Relaxed structures: Ti3C2N

In Ti3C2N, every Ti atom was replaced by Zr or Nb. Each began in the structure of Ti3C2N, and the atoms and the lattice relaxed within its symmetry.

Ti3C2N (Immm), relaxed in OFR2 (VASP):
{"group": "Immm", "cell": {"a": 3.031, "b": 4.28, "c": 9.102}, "sites": [["C", "4j", 0, 0.5, 0.3328], ["N", "2d", 0, 0.5, 0], ["Ti", "2a", 0, 0, 0], ["Ti", "4i", 0, 0, 0.333]]}

Zr3C2N (Immm), relaxed in r2SCAN (VASP):
{"group": "Immm", "cell": {"a": 3.306, "b": 4.665, "c": 9.921}, "sites": [["C", "4j", 0, 0.5, 0.3327], ["N", "2d", 0, 0.5, 0], ["Zr", "2a", 0, 0, 0], ["Zr", "4i", 0, 0, 0.3323]]}

Zr3C2N (Immm), relaxed in PBEsol (VASP):
{"group": "Immm", "cell": {"a": 3.28, "b": 4.627, "c": 9.84}, "sites": [["C", "4j", 0, 0.5, 0.3327], ["N", "2d", 0, 0.5, 0], ["Zr", "2a", 0, 0, 0], ["Zr", "4i", 0, 0, 0.333]]}

Zr3C2N (Immm), relaxed in OFR2 (VASP):
{"group": "Immm", "cell": {"a": 3.293, "b": 4.646, "c": 9.88}, "sites": [["C", "4j", 0, 0.5, 0.3327], ["N", "2d", 0, 0.5, 0], ["Zr", "2a", 0, 0, 0], ["Zr", "4i", 0, 0, 0.3327]]}

Nb3C2N (Immm), relaxed in PBEsol (VASP):
{"group": "Immm", "cell": {"a": 3.131, "b": 4.408, "c": 9.437}, "sites": [["C", "4j", 0, 0.5, 0.3349], ["N", "2d", 0, 0.5, 0], ["Nb", "2a", 0, 0, 0], ["Nb", "4i", 0, 0, 0.3263]]}

Nb3C2N (Immm), relaxed in OFR2 (VASP):
{"group": "Immm", "cell": {"a": 3.147, "b": 4.426, "c": 9.484}, "sites": [["C", "4j", 0, 0.5, 0.3353], ["N", "2d", 0, 0.5, 0], ["Nb", "2a", 0, 0, 0], ["Nb", "4i", 0, 0, 0.3254]]}

Zr3C2N (Immm), held on the lattice of Ti3C2N, relaxed in r2SCAN (VASP):
{"group": "Immm", "cell": {"a": 3.04, "b": 4.294, "c": 9.133}, "sites": [["C", "4j", 0, 0.5, 0.3324], ["N", "2d", 0, 0.5, 0], ["Zr", "2a", 0, 0, 0], ["Zr", "4i", 0, 0, 0.3341]]}

Zr3C2N (Immm), held on the lattice of Ti3C2N, relaxed in PBEsol (VASP):
{"group": "Immm", "cell": {"a": 3.015, "b": 4.259, "c": 9.056}, "sites": [["C", "4j", 0, 0.5, 0.3323], ["N", "2d", 0, 0.5, 0], ["Zr", "2a", 0, 0, 0], ["Zr", "4i", 0, 0, 0.3346]]}

Zr3C2N (Immm), held on the lattice of Ti3C2N, relaxed in OFR2 (VASP):
{"group": "Immm", "cell": {"a": 3.031, "b": 4.28, "c": 9.101}, "sites": [["C", "4j", 0, 0.5, 0.3324], ["N", "2d", 0, 0.5, 0], ["Zr", "2a", 0, 0, 0], ["Zr", "4i", 0, 0, 0.3344]]}
